Relaxed structures: WTi3Si4

A uniaxial stress strained WTi3Si4 along [100]. Positive strain is tensile. Indices refer to the conventional cell of the ordered crystal (Pm). The atoms and the rest of the lattice relaxed, so that the only stress is the imposed one.

WTi3Si4 (Pm), relaxed in PBEsol (VASP):
{"group": "Pm", "cell": {"a": 4.923, "b": 3.656, "c": 6.34, "beta": 90.59}, "sites": [["Si", "1a", 0.1466, 0, 0.5442], ["Si", "1a", 0.354, 0, 0.0447], ["Si", "1b", 0.642, 0.5, 0.9547], ["Si", "1b", 0.8549, 0.5, 0.4571], ["Ti", "1a", 0.6304, 0, 0.6752], ["Ti", "1b", 0.1306, 0.5, 0.8242], ["Ti", "1b", 0.3691, 0.5, 0.3239], ["W", "1a", 0.8724, 0, 0.1759]]}

WTi3Si4 (Pm), -1% uniaxial strain along [100], relaxed in PBEsol (VASP):
{"group": "Pm", "cell": {"a": 4.873, "b": 3.667, "c": 6.356, "beta": 90.56}, "sites": [["Si", "1a", 0.1469, 0, 0.5437], ["Si", "1a", 0.3538, 0, 0.044], ["Si", "1b", 0.6426, 0.5, 0.9553], ["Si", "1b", 0.8544, 0.5, 0.4577], ["Ti", "1a", 0.6313, 0, 0.6764], ["Ti", "1b", 0.1312, 0.5, 0.8229], ["Ti", "1b", 0.3681, 0.5, 0.3228], ["W", "1a", 0.8717, 0, 0.1772]]}

WTi3Si4 (Pm), -0.5% uniaxial strain along [100], relaxed in PBEsol (VASP):
{"group": "Pm", "cell": {"a": 4.898, "b": 3.662, "c": 6.348, "beta": 90.57}, "sites": [["Si", "1a", 0.1468, 0, 0.544], ["Si", "1a", 0.3539, 0, 0.0444], ["Si", "1b", 0.6423, 0.5, 0.955], ["Si", "1b", 0.8547, 0.5, 0.4574], ["Ti", "1a", 0.6309, 0, 0.6758], ["Ti", "1b", 0.1309, 0.5, 0.8235], ["Ti", "1b", 0.3686, 0.5, 0.3234], ["W", "1a", 0.8721, 0, 0.1765]]}

WTi3Si4 (Pm), +0.5% uniaxial strain along [100], relaxed in PBEsol (VASP):
{"group": "Pm", "cell": {"a": 4.947, "b": 3.65, "c": 6.333, "beta": 90.61}, "sites": [["Si", "1a", 0.1465, 0, 0.5444], ["Si", "1a", 0.354, 0, 0.0449], ["Si", "1b", 0.6417, 0.5, 0.9546], ["Si", "1b", 0.8551, 0.5, 0.4569], ["Ti", "1a", 0.63, 0, 0.6747], ["Ti", "1b", 0.1302, 0.5, 0.8248], ["Ti", "1b", 0.3695, 0.5, 0.3244], ["W", "1a", 0.8729, 0, 0.1753]]}

WTi3Si4 (Pm), +1% uniaxial strain along [100], relaxed in PBEsol (VASP):
{"group": "Pm", "cell": {"a": 4.972, "b": 3.645, "c": 6.327, "beta": 90.63}, "sites": [["Si", "1a", 0.1465, 0, 0.5446], ["Si", "1a", 0.354, 0, 0.0452], ["Si", "1b", 0.6415, 0.5, 0.9544], ["Si", "1b", 0.8553, 0.5, 0.4566], ["Ti", "1a", 0.6295, 0, 0.6742], ["Ti", "1b", 0.1299, 0.5, 0.8254], ["Ti", "1b", 0.37, 0.5, 0.3249], ["W", "1a", 0.8733, 0, 0.1747]]}

WTi3Si4 (Pm), +1% uniaxial strain along [100], other dimensions held, relaxed in PBEsol (VASP):
{"group": "Pm", "cell": {"a": 4.972, "b": 3.657, "c": 6.34, "beta": 90.58}, "sites": [["Si", "1a", 0.1462, 0, 0.5444], ["Si", "1a", 0.354, 0, 0.0451], ["Si", "1b", 0.6417, 0.5, 0.9547], ["Si", "1b", 0.8553, 0.5, 0.4565], ["Ti", "1a", 0.6297, 0, 0.6744], ["Ti", "1b", 0.1303, 0.5, 0.8251], ["Ti", "1b", 0.3698, 0.5, 0.3247], ["W", "1a", 0.873, 0, 0.175]]}
